Crystal record: AuGaZr2O6 (Pmm2)

AuGaZr2O6 was derived from AuInZr2O6 (Pmm2; itself made from PbTiO3 by substitution) by replacing In by Ga.

How was it computed?
PBEsol: plane-wave DFT (VASP), gave the structure
HSE06@PBE: hybrid DFT (GPAW), at the PBEsol geometry
PBE: plane-wave DFT (Quantum ESPRESSO), at the PBEsol geometry

Computing times, on virtual CPUs of a shared server
Method | k-points | One run
PBEsol (VASP) | 6×3×6 | not given
PBE (Quantum ESPRESSO) | 6×3×6 | 3.9 min on 2 CPUs
HSE06@PBE (GPAW) | 4×2×4 | not given
One run is the wall time to compute the 10-atom cell from scratch, at fixed geometry with those k-points, plus any analysis of its bands, orbitals and charges, which differs between methods.

An atom moved by 1.2 Å as the cell relaxed, so its bonds may not be those that it was built with. A machine-learned potential finds that this structure, once disturbed, distorts and gains at least 122 meV per atom.

Where are the atoms?
data_AuGaZr2O6
_symmetry_space_group_name_H-M 'Pmm2'
_symmetry_Int_Tables_number 25
_cell_length_a 3.604
_cell_length_b 9.251
_cell_length_c 4.078
_cell_angle_alpha 90
_cell_angle_beta 90
_cell_angle_gamma 90
loop_
_atom_site_label
_atom_site_fract_x
_atom_site_fract_y
_atom_site_fract_z
O1 0.5 0 0.3544
O2 0 0.3238 0.3756
O3 0.5 0.1898 0.8527
O4 0.5 0.5 0.0372
Zr1 0.5 0.2163 0.3561
Ga1 0 0.5 0.1414
Au1 0 0 0.9178

What does the calculation predict?
Band gap (eV): PBEsol gives 0.59, HSE06@PBE gives 1.71, PBE gives 0.67
Formation energy (eV/atom): PBEsol gives −2.211
Volume per atom (Å³): PBEsol gives 13.60
Harmonic-mean electron mass (m_e): PBEsol gives 0.503

In PBEsol the gap is direct; the valence edge is mainly Au d and O p. The machine-learned potential SevenNet-0 has no result, as it relaxes the crystal to another structure.